Relaxed structures: SnTe

One point defect at a time was put into SnTe: Sn vacancy; Cu interstitial. The perfect cell has 32 atoms. Its lattice was held, and the atoms relaxed.

A neutral Sn vacancy in SnTe (Fm-3m), 32-atom cell, relaxed in PBE (GPAW):
{"group": "Im-3m", "cell": {"a": 12.792}, "sites": [["Sn", "6b", 0, 0, 0.5], ["Sn", "24h", 0, 0.2473, 0.2473], ["Te", "8c", 0.25, 0.25, 0.25], ["Te", "12d", 0, 0.25, 0.5], ["Te", "12e", 0, 0, 0.2519]]}

A neutral Cu interstitial in SnTe (Fm-3m), 32-atom cell, relaxed in PBE (GPAW):
{"group": "I-43m", "cell": {"a": 12.792}, "sites": [["Cu", "2a", 0, 0, 0], ["Sn", "8c", 0.1341, 0.1341, 0.1341], ["Sn", "24g", 0.1226, 0.1226, 0.6267], ["Te", "8c", 0.1237, 0.1237, 0.8763], ["Te", "24g", 0.1216, 0.3741, 0.6259]]}
